Computed properties of TaNbCrMoC2 (P3m1)

TaNbCrMoC2 was built from TaNbMo2C2 (P3m1; itself made from Mo2C by substitution) by making a 1 + 1 superlattice of Mo and Cr (0001) planes.

We optimised the atoms and lattice with plane-wave r2SCAN in VASP, keeping the symmetry. For comparison we relaxed it with PBEsol (VASP) and the machine-learned potential PET-OMat-S.

Computing times, on virtual CPUs of a shared Intel Xeon server
Method | k-points | One run
r2SCAN (VASP) | 13×13×4 | not given
r2SCAN (GPAW) | 13×13×4 | 89 s on 8 CPUs
PBEsol (VASP) | 13×13×4 | not given
TPSS (Quantum ESPRESSO) | 13×13×4 | not given
PET-OMat-S | n/a | under 1 s on 1 CPU
One run is the wall time to compute the 6-atom cell from scratch, at fixed geometry with those k-points, plus any analysis of its bands, orbitals and charges, which differs between methods.

The properties listed below are for a state with no moment on Cr. The formation energy's elemental references include diamond-cubic C. The density of states is a broadened average over interpolated bands, and can be 20% or more from the value at the Fermi level itself.

The crystal is trigonal (P3m1). Its primitive cell in POSCAR format:
TaNbCrMoC2
1.0
3.0593 0 0
-1.5296 2.6494 0
0 0 9.2961
C Nb Cr Mo Ta
2 1 1 1 1
Direct
0.6667 0.3333 0.2342
0.6667 0.3333 0.7513
0 0 0.8866
0.3333 0.6667 0.1303
0.3333 0.6667 0.6272
0 0 0.3704

Property | Method and value
Formation energy (eV/atom) | r2SCAN gives −0.303, PBEsol gives −0.345, PET-OMat-S gives −0.300
Volume per atom (Å³) | r2SCAN gives 12.56, PBEsol gives 12.33, PET-OMat-S gives 12.68
Bulk modulus (GPa) | PET-OMat-S gives 228
Density of states within 0.4 eV of E_F (states/eV per atom) | r2SCAN gives 0.45, PBEsol gives 0.45

It has no band gap in r2SCAN, and the states at the Fermi level are mainly Cr d and Mo d.

At 0 K, PET-OMat-S finds no imaginary vibration in a supercell of 24 atoms.